Relaxed structures: B

Shear strain was applied to pure B between [1-100] and [0001]. The strain is the decrease of the right angle between them, in hundredths of a radian. Only the atoms relaxed in the strained cells.

B (R-3m), +1.2% shear strain between [1-100] and [0001], relaxed in PBEsol (VASP):
{"group": "C2/m", "cell": {"a": 8.45, "b": 4.878, "c": 5.003, "beta": 123.57}, "sites": [["B", "4i", 0.0109, 0, 0.6753], ["B", "4i", 0.2207, 0, 0.0711], ["B", "8j", 0.0741, 0.2962, 0.926], ["B", "8j", 0.1674, 0.1787, 0.3251]]}

B (R-3m), +2.4% shear strain between [1-100] and [0001], relaxed in PBEsol (VASP):
{"group": "C2/m", "cell": {"a": 8.45, "b": 4.878, "c": 4.975, "beta": 123.1}, "sites": [["B", "4i", 0.0112, 0, 0.6755], ["B", "4i", 0.2198, 0, 0.0692], ["B", "8j", 0.074, 0.2964, 0.9251], ["B", "8j", 0.1671, 0.1789, 0.3252]]}

B (R-3m), +3.6% shear strain between [1-100] and [0001], relaxed in PBEsol (VASP):
{"group": "C2/m", "cell": {"a": 8.451, "b": 4.878, "c": 4.947, "beta": 122.62}, "sites": [["B", "4i", 0.0114, 0, 0.6758], ["B", "4i", 0.219, 0, 0.0673], ["B", "8j", 0.0738, 0.2966, 0.9242], ["B", "8j", 0.1667, 0.1792, 0.3253]]}

B (R-3m), +3.6% shear strain between [1-100] and [0001], relaxed in r2SCAN (GPAW):
{"group": "C2/m", "cell": {"a": 8.476, "b": 4.893, "c": 4.95, "beta": 122.72}, "sites": [["B", "4i", 0.0106, 0, 0.6748], ["B", "4i", 0.218, 0, 0.0672], ["B", "8j", 0.0734, 0.2952, 0.9244], ["B", "8j", 0.1668, 0.1785, 0.326]]}
